Crystal record: YNi9Cd2 (P63/mmc)

The starting structure is that of Mg2NdCu9 (P63/mmc), with Cu replaced by Ni, Nd replaced by Y, and Mg replaced by Cd.

Method
VASP relaxed the atoms and the lattice in PBE, with PBE PAW potentials (Ni_pv, Y_sv, Cd), a 520 eV cutoff, Gaussian smearing of 0.1 eV and 6×6×2 k-points along the computed cell's own vectors. The spins are collinear and spin–orbit coupling is left out, so no moment has an orbital part. An atom's moment is the part within a sphere round it, so the atoms' moments needn't add up to the cell's. In a test, a search of spin orders like the one below ended with antiparallel spins for three in four known antiferromagnets, and with parallel ones for seven in eight ferromagnets.

Computing times, on virtual CPUs of a shared server
Method | k-points | Work | Runs | Total CPU time
PBE (VASP) | 6×6×2 | 1 cell of 24 atoms, relaxed | 4 | 11 h
A total includes any relaxation, mostly from another method's geometry, and further runs for band edges, spin states, other properties or references, whose cells and meshes can differ.

The PBE formation energy is against the pure elements, each relaxed by the same method, and has no fitted corrections. In a test on known compounds, such values lay typically 0.05 eV per atom from measured enthalpies, and over 0.18 in one case of ten. It doesn't show whether the crystal is stable against other compounds.

Structure
The crystal is hexagonal (P63/mmc). Its 24-atom cell in JSON:
{"lattice_angstrom": [[4.8863, 0.0, 0.0], [-2.4431, 4.2316, 0.0], [0.0, 0.0, 15.7825]], "species": ["Ni", "Ni", "Ni", "Ni", "Ni", "Ni", "Ni", "Ni", "Ni", "Ni", "Ni", "Ni", "Ni", "Ni", "Ni", "Ni", "Ni", "Ni", "Y", "Y", "Cd", "Cd", "Cd", "Cd"], "fractional": [[0.6667, 0.3333, 0.75], [0.3333, 0.6667, 0.25], [0.8325, 0.665, 0.8748], [0.335, 0.1675, 0.8748], [0.0, 0.0, 0.25], [0.0, 0.0, 0.75], [0.0, 0.0, 0.5], [0.0, 0.0, 0.0], [0.335, 0.1675, 0.6252], [0.1675, 0.335, 0.1252], [0.1675, 0.8325, 0.1252], [0.8325, 0.1675, 0.6252], [0.8325, 0.665, 0.6252], [0.665, 0.8325, 0.3748], [0.1675, 0.335, 0.3748], [0.665, 0.8325, 0.1252], [0.1675, 0.8325, 0.3748], [0.8325, 0.1675, 0.8748], [0.3333, 0.6667, 0.75], [0.6667, 0.3333, 0.25], [0.3333, 0.6667, 0.9647], [0.6667, 0.3333, 0.4647], [0.3333, 0.6667, 0.5353], [0.6667, 0.3333, 0.0353]]}

Spin moments in μB, in the same order of atoms:
PBE: 0.29 0.29 0.38 0.38 0.40 0.40 0.31 0.31 0.38 0.38 0.38 0.38 0.38 0.38 0.38 0.38 0.38 0.38 −0.05 −0.05 −0.01 −0.01 −0.01 −0.01

Results
Property | Method and value
Net spin moment of the 24-atom cell | PBE gives 6.16 μB
Formation energy | PBE gives −0.164 eV/atom
Volume | PBE gives 13.60 Å³ per atom

In PBE the state given has parallel spins, and no gap or one of under 0.1 eV. Its spins started with sizes of 1.5 μB on Ni. The crystal was first relaxed from a start with parallel spins, and two other patterns of signs were then tried at that geometry. The first state is the one given. The nearest other had antiparallel spins that cancel, and lay 2 meV per atom of Ni above it. So small a difference leaves the true order open. The relaxation kept the symmetry of the atoms and their starting spins. Any distortions of under 0.02 Å were then averaged out.